Relaxed structures: SnTe2

In SnTe2, every Sn atom was replaced by V or Nb. Each began in the structure of SnTe2, and the atoms and the lattice relaxed within its symmetry.

SnTe2 (P-3m1), relaxed in LDA (VASP):
{"group": "P-3m1", "cell": {"a": 4.264, "c": 5.643}, "sites": [["Sn", "1a", 0, 0, 0], ["Te", "2d", "1/3", "2/3", 0.3082]]}

SnTe2 (P-3m1), relaxed in BEEF-vdW (VASP):
{"group": "P-3m1", "cell": {"a": 4.418, "c": 5.837}, "sites": [["Sn", "1a", 0, 0, 0], ["Te", "2d", "1/3", "2/3", 0.3027]]}

NbTe2 (P-3m1), relaxed in LDA (VASP):
{"group": "P-3m1", "cell": {"a": 3.615, "c": 6.579}, "sites": [["Nb", "1a", 0, 0, 0], ["Te", "2d", "1/3", "2/3", 0.2765]]}

VTe2 (P-3m1), held on the lattice of SnTe2, spin-polarized, relaxed in rVV10 (our DFT code):
{"group": "P-3m1", "cell": {"a": 4.449, "c": 5.75}, "sites": [["Te", "2d", "1/3", "2/3", 0.2263], ["V", "1a", 0, 0, 0]]}

VTe2 (P-3m1), held on the lattice of SnTe2, spin-polarized, relaxed in BEEF-vdW (VASP):
{"group": "P-3m1", "cell": {"a": 4.418, "c": 5.838}, "sites": [["Te", "2d", "1/3", "2/3", 0.2222], ["V", "1a", 0, 0, 0]]}
